Relaxed structures: HfWO5

Shear strain was applied to HfWO5 between [010] and [100]. The strain is the decrease of the right angle between them, in hundredths of a radian. Indices refer to the conventional cell of the ordered crystal (Pc). Only the atoms relaxed in the strained cells.

HfWO5 (Pc), +1.5% shear strain between [010] and [100], relaxed in PBE (VASP):
14
Lattice="0.0292 3.8903 -0.0002 3.8924 0.0292 0 -0.0176 -2.3522 -13.13" pbc="T T T"
O 1.968 1.077 -11.51
Hf 0.023 1.35 -11.238
O 3.881 -0.626 -10.455
O 3.817 1.358 -8.786
O 1.852 -0.577 -8.514
W 3.64 -0.489 -8.466
O 3.839 -0.657 -6.681
O 1.958 2.25 -4.946
Hf 3.904 2.553 -4.674
O 0.023 0.518 -3.892
O 0.091 2.5 -2.221
O 2.037 0.578 -1.949
W 0.249 0.654 -1.9
O 0.046 0.491 -0.115

HfWO5 (Pc), +3% shear strain between [010] and [100], relaxed in PBE (VASP):
14
Lattice="0.0583 3.8903 -0.0002 3.8924 0.0584 0 -0.0353 -2.3522 -13.13" pbc="T T T"
O 1.981 1.093 -11.51
Hf 0.036 1.352 -11.238
O -0.01 -0.654 -10.454
O 3.82 1.39 -8.786
O 1.846 -0.551 -8.514
W 3.633 -0.457 -8.466
O 3.831 -0.629 -6.681
O 1.979 2.262 -4.947
Hf 3.925 2.581 -4.675
O 0.032 0.516 -3.892
O 0.104 2.498 -2.221
O 2.04 0.582 -1.948
W 0.252 0.652 -1.9
O 0.047 0.491 -0.115

HfWO5 (Pc), +4.5% shear strain between [010] and [100], relaxed in PBE (VASP):
14
Lattice="0.0875 3.8903 -0.0002 3.8924 0.0876 0 -0.0529 -2.3522 -13.13" pbc="T T T"
O 1.993 1.109 -11.51
Hf 0.048 1.353 -11.237
O -0.009 -0.653 -10.452
O 3.821 1.423 -8.787
O 1.839 -0.524 -8.513
W 3.626 -0.424 -8.466
O 3.823 -0.601 -6.681
O 2 2.273 -4.948
Hf 3.947 2.608 -4.676
O 0.042 0.514 -3.892
O 0.118 2.495 -2.222
O 2.044 0.586 -1.947
W 0.256 0.651 -1.9
O 0.048 0.491 -0.115
